Relaxed structures: Ta3V3N10

Biaxial strain was applied to Ta3V3N10 in the (001) plane. Positive strain is tensile. Indices refer to the conventional cell of the ordered crystal (Amm2). The atoms and the rest of the lattice relaxed, so that the only stress is the imposed one.

Ta3V3N10 (Amm2), unstable to distortion according to a learned potential, relaxed in LAK (VASP):
{"group": "Amm2", "cell": {"a": 10.079, "b": 3.841, "c": 9.981}, "sites": [["N", "2a", 0, 0, 0.2342], ["N", "2b", 0.5, 0, 0.7579], ["N", "4c", 0.13, 0, 0.9605], ["N", "4c", 0.1827, 0, 0.6888], ["N", "4c", 0.3353, 0, 0.3126], ["N", "4c", 0.3685, 0, 0.0564], ["Ta", "2a", 0, 0, 0.7917], ["Ta", "4c", 0.3149, 0, 0.8636], ["V", "2b", 0.5, 0, 0.206], ["V", "4c", 0.1958, 0, 0.1233]]}

Ta3V3N10 (Amm2), -0.5% biaxial strain in the (001) plane, relaxed in r2SCAN (VASP):
{"group": "Amm2", "cell": {"a": 9.914, "b": 3.816, "c": 9.906}, "sites": [["N", "2a", 0, 0, 0.233], ["N", "2b", 0.5, 0, 0.7555], ["N", "4c", 0.129, 0, 0.9616], ["N", "4c", 0.1837, 0, 0.6873], ["N", "4c", 0.3333, 0, 0.3122], ["N", "4c", 0.3698, 0, 0.0568], ["Ta", "2a", 0, 0, 0.7914], ["Ta", "4c", 0.3145, 0, 0.864], ["V", "2b", 0.5, 0, 0.207], ["V", "4c", 0.1961, 0, 0.1246]]}

Ta3V3N10 (Amm2), -0.5% biaxial strain in the (001) plane, relaxed in PBEsol (VASP):
{"group": "Amm2", "cell": {"a": 9.832, "b": 3.816, "c": 9.844}, "sites": [["N", "2a", 0, 0, 0.2313], ["N", "2b", 0.5, 0, 0.755], ["N", "4c", 0.1275, 0, 0.9618], ["N", "4c", 0.1846, 0, 0.6857], ["N", "4c", 0.3311, 0, 0.3121], ["N", "4c", 0.3713, 0, 0.0571], ["Ta", "2a", 0, 0, 0.7901], ["Ta", "4c", 0.3137, 0, 0.8644], ["V", "2b", 0.5, 0, 0.2093], ["V", "4c", 0.1964, 0, 0.1259]]}

Ta3V3N10 (Amm2), +0.5% biaxial strain in the (001) plane, relaxed in r2SCAN (VASP):
{"group": "Amm2", "cell": {"a": 10.014, "b": 3.854, "c": 9.825}, "sites": [["N", "2a", 0, 0, 0.2347], ["N", "2b", 0.5, 0, 0.7548], ["N", "4c", 0.1294, 0, 0.961], ["N", "4c", 0.1835, 0, 0.6872], ["N", "4c", 0.3355, 0, 0.3143], ["N", "4c", 0.3686, 0, 0.0571], ["Ta", "2a", 0, 0, 0.7899], ["Ta", "4c", 0.3145, 0, 0.862], ["V", "2b", 0.5, 0, 0.2092], ["V", "4c", 0.1967, 0, 0.124]]}

Ta3V3N10 (Amm2), +0.5% biaxial strain in the (001) plane, relaxed in PBEsol (VASP):
{"group": "Amm2", "cell": {"a": 9.931, "b": 3.854, "c": 9.76}, "sites": [["N", "2a", 0, 0, 0.2332], ["N", "2b", 0.5, 0, 0.7544], ["N", "4c", 0.1279, 0, 0.9612], ["N", "4c", 0.1843, 0, 0.6855], ["N", "4c", 0.3331, 0, 0.3143], ["N", "4c", 0.3701, 0, 0.0575], ["Ta", "2a", 0, 0, 0.7886], ["Ta", "4c", 0.3137, 0, 0.8623], ["V", "2b", 0.5, 0, 0.2114], ["V", "4c", 0.197, 0, 0.1253]]}

Ta3V3N10 (Amm2), +1% biaxial strain in the (001) plane, relaxed in r2SCAN (VASP):
{"group": "Amm2", "cell": {"a": 10.064, "b": 3.873, "c": 9.786}, "sites": [["N", "2a", 0, 0, 0.2355], ["N", "2b", 0.5, 0, 0.7544], ["N", "4c", 0.1295, 0, 0.9607], ["N", "4c", 0.1835, 0, 0.6871], ["N", "4c", 0.3366, 0, 0.3155], ["N", "4c", 0.3679, 0, 0.0573], ["Ta", "2a", 0, 0, 0.7892], ["Ta", "4c", 0.3147, 0, 0.861], ["V", "2b", 0.5, 0, 0.2104], ["V", "4c", 0.197, 0, 0.1236]]}

Ta3V3N10 (Amm2), +1% biaxial strain in the (001) plane, relaxed in PBEsol (VASP):
{"group": "Amm2", "cell": {"a": 9.981, "b": 3.873, "c": 9.718}, "sites": [["N", "2a", 0, 0, 0.2342], ["N", "2b", 0.5, 0, 0.7539], ["N", "4c", 0.1282, 0, 0.9609], ["N", "4c", 0.1842, 0, 0.6854], ["N", "4c", 0.3342, 0, 0.3156], ["N", "4c", 0.3694, 0, 0.0578], ["Ta", "2a", 0, 0, 0.7879], ["Ta", "4c", 0.3139, 0, 0.8612], ["V", "2b", 0.5, 0, 0.2125], ["V", "4c", 0.1972, 0, 0.125]]}

Ta3V3N10 (Amm2), +1% biaxial strain in the (001) plane, relaxed in LAK (VASP):
{"group": "Amm2", "cell": {"a": 10.179, "b": 3.88, "c": 9.898}, "sites": [["N", "2a", 0, 0, 0.2354], ["N", "2b", 0.5, 0, 0.7573], ["N", "4c", 0.13, 0, 0.9598], ["N", "4c", 0.1823, 0, 0.6887], ["N", "4c", 0.3374, 0, 0.3146], ["N", "4c", 0.3668, 0, 0.0568], ["Ta", "2a", 0, 0, 0.7902], ["Ta", "4c", 0.3153, 0, 0.8618], ["V", "2b", 0.5, 0, 0.2079], ["V", "4c", 0.1954, 0, 0.1228]]}

Ta3V3N10 (Amm2), +1% biaxial strain in the (001) plane, other dimensions held, relaxed in r2SCAN (VASP):
{"group": "Amm2", "cell": {"a": 10.064, "b": 3.873, "c": 9.865}, "sites": [["N", "2a", 0, 0, 0.2358], ["N", "2b", 0.5, 0, 0.7548], ["N", "4c", 0.1298, 0, 0.9607], ["N", "4c", 0.1835, 0, 0.6879], ["N", "4c", 0.3367, 0, 0.3148], ["N", "4c", 0.3678, 0, 0.0571], ["Ta", "2a", 0, 0, 0.7897], ["Ta", "4c", 0.3145, 0, 0.8614], ["V", "2b", 0.5, 0, 0.21], ["V", "4c", 0.197, 0, 0.123]]}

Ta3V3N10 (Amm2), +1% biaxial strain in the (001) plane, other dimensions held, relaxed in PBEsol (VASP):
{"group": "Amm2", "cell": {"a": 9.981, "b": 3.873, "c": 9.801}, "sites": [["N", "2a", 0, 0, 0.2345], ["N", "2b", 0.5, 0, 0.7545], ["N", "4c", 0.1285, 0, 0.9609], ["N", "4c", 0.1842, 0, 0.6863], ["N", "4c", 0.3343, 0, 0.3147], ["N", "4c", 0.3692, 0, 0.0574], ["Ta", "2a", 0, 0, 0.7885], ["Ta", "4c", 0.3138, 0, 0.8616], ["V", "2b", 0.5, 0, 0.2118], ["V", "4c", 0.1973, 0, 0.1243]]}
